Relaxed structures: Fe2GaV

Biaxial strain was applied to Fe2GaV in the (001) plane. Positive strain is tensile. The atoms and the rest of the lattice relaxed, so that the only stress is the imposed one.

Fe2GaV (Fm-3m), relaxed in LDA (CP2K):
{"group": "Fm-3m", "cell": {"a": 5.6}, "sites": [["Fe", "8c", 0.25, 0.25, 0.25], ["Ga", "4a", 0, 0, 0], ["V", "4b", 0, 0, 0.5]]}

Fe2GaV (Fm-3m), -0.75% biaxial strain in the (001) plane, relaxed in r2SCAN (our DFT code):
{"group": "I4/mmm", "cell": {"a": 3.974, "c": 5.695}, "sites": [["Fe", "4d", 0, 0.5, 0.25], ["Ga", "2a", 0, 0, 0], ["V", "2b", 0, 0, 0.5]]}

Fe2GaV (Fm-3m), -0.75% biaxial strain in the (001) plane, relaxed in PBEsol (our DFT code):
{"group": "I4/mmm", "cell": {"a": 3.961, "c": 5.679}, "sites": [["Fe", "4d", 0, 0.5, 0.25], ["Ga", "2a", 0, 0, 0], ["V", "2b", 0, 0, 0.5]]}

Fe2GaV (Fm-3m), -0.75% biaxial strain in the (001) plane, relaxed in r2SCAN+SOC (our DFT code):
{"group": "I4/mmm", "cell": {"a": 3.974, "c": 5.695}, "sites": [["Fe", "4d", 0, 0.5, 0.25], ["Ga", "2a", 0, 0, 0], ["V", "2b", 0, 0, 0.5]]}

Fe2GaV (Fm-3m), -0.75% biaxial strain in the (001) plane, relaxed in HSE06 (our DFT code):
{"group": "I4/mmm", "cell": {"a": 3.96, "c": 5.672}, "sites": [["Fe", "4d", 0, 0.5, 0.25], ["Ga", "2a", 0, 0, 0], ["V", "2b", 0, 0, 0.5]]}

Fe2GaV (Fm-3m), -1.5% biaxial strain in the (001) plane, relaxed in r2SCAN (our DFT code):
{"group": "I4/mmm", "cell": {"a": 3.944, "c": 5.73}, "sites": [["Fe", "4d", 0, 0.5, 0.25], ["Ga", "2a", 0, 0, 0], ["V", "2b", 0, 0, 0.5]]}

Fe2GaV (Fm-3m), -1.5% biaxial strain in the (001) plane, relaxed in PBEsol (our DFT code):
{"group": "I4/mmm", "cell": {"a": 3.931, "c": 5.717}, "sites": [["Fe", "4d", 0, 0.5, 0.25], ["Ga", "2a", 0, 0, 0], ["V", "2b", 0, 0, 0.5]]}

Fe2GaV (Fm-3m), -1.5% biaxial strain in the (001) plane, relaxed in r2SCAN+SOC (our DFT code):
{"group": "I4/mmm", "cell": {"a": 3.944, "c": 5.73}, "sites": [["Fe", "4d", 0, 0.5, 0.25], ["Ga", "2a", 0, 0, 0], ["V", "2b", 0, 0, 0.5]]}

Fe2GaV (Fm-3m), -1.5% biaxial strain in the (001) plane, relaxed in HSE06 (our DFT code):
{"group": "I4/mmm", "cell": {"a": 3.93, "c": 5.703}, "sites": [["Fe", "4d", 0, 0.5, 0.25], ["Ga", "2a", 0, 0, 0], ["V", "2b", 0, 0, 0.5]]}

Fe2GaV (Fm-3m), -2.25% biaxial strain in the (001) plane, relaxed in r2SCAN (our DFT code):
{"group": "I4/mmm", "cell": {"a": 3.914, "c": 5.767}, "sites": [["Fe", "4d", 0, 0.5, 0.25], ["Ga", "2a", 0, 0, 0], ["V", "2b", 0, 0, 0.5]]}

Fe2GaV (Fm-3m), -2.25% biaxial strain in the (001) plane, relaxed in PBEsol (our DFT code):
{"group": "I4/mmm", "cell": {"a": 3.901, "c": 5.759}, "sites": [["Fe", "4d", 0, 0.5, 0.25], ["Ga", "2a", 0, 0, 0], ["V", "2b", 0, 0, 0.5]]}

Fe2GaV (Fm-3m), -2.25% biaxial strain in the (001) plane, relaxed in r2SCAN+SOC (our DFT code):
{"group": "I4/mmm", "cell": {"a": 3.914, "c": 5.767}, "sites": [["Fe", "4d", 0, 0.5, 0.25], ["Ga", "2a", 0, 0, 0], ["V", "2b", 0, 0, 0.5]]}

Fe2GaV (Fm-3m), -2.25% biaxial strain in the (001) plane, relaxed in HSE06 (our DFT code):
{"group": "I4/mmm", "cell": {"a": 3.9, "c": 5.736}, "sites": [["Fe", "4d", 0, 0.5, 0.25], ["Ga", "2a", 0, 0, 0], ["V", "2b", 0, 0, 0.5]]}

Fe2GaV (Fm-3m), -2.25% biaxial strain in the (001) plane, relaxed in LDA (CP2K):
{"group": "I4/mmm", "cell": {"a": 3.87, "c": 5.719}, "sites": [["Fe", "4d", 0, 0.5, 0.25], ["Ga", "2a", 0, 0, 0], ["V", "2b", 0, 0, 0.5]]}

Fe2GaV (Fm-3m), -2.25% biaxial strain in the (001) plane, other dimensions held, relaxed in r2SCAN (our DFT code):
{"group": "I4/mmm", "cell": {"a": 3.914, "c": 5.663}, "sites": [["Fe", "4d", 0, 0.5, 0.25], ["Ga", "2a", 0, 0, 0], ["V", "2b", 0, 0, 0.5]]}

Fe2GaV (Fm-3m), -2.25% biaxial strain in the (001) plane, other dimensions held, relaxed in PBEsol (our DFT code):
{"group": "I4/mmm", "cell": {"a": 3.901, "c": 5.644}, "sites": [["Fe", "4d", 0, 0.5, 0.25], ["Ga", "2a", 0, 0, 0], ["V", "2b", 0, 0, 0.5]]}

Fe2GaV (Fm-3m), -2.25% biaxial strain in the (001) plane, other dimensions held, relaxed in r2SCAN+SOC (our DFT code):
{"group": "I4/mmm", "cell": {"a": 3.914, "c": 5.663}, "sites": [["Fe", "4d", 0, 0.5, 0.25], ["Ga", "2a", 0, 0, 0], ["V", "2b", 0, 0, 0.5]]}

Fe2GaV (Fm-3m), -2.25% biaxial strain in the (001) plane, other dimensions held, relaxed in HSE06 (our DFT code):
{"group": "I4/mmm", "cell": {"a": 3.9, "c": 5.643}, "sites": [["Fe", "4d", 0, 0.5, 0.25], ["Ga", "2a", 0, 0, 0], ["V", "2b", 0, 0, 0.5]]}
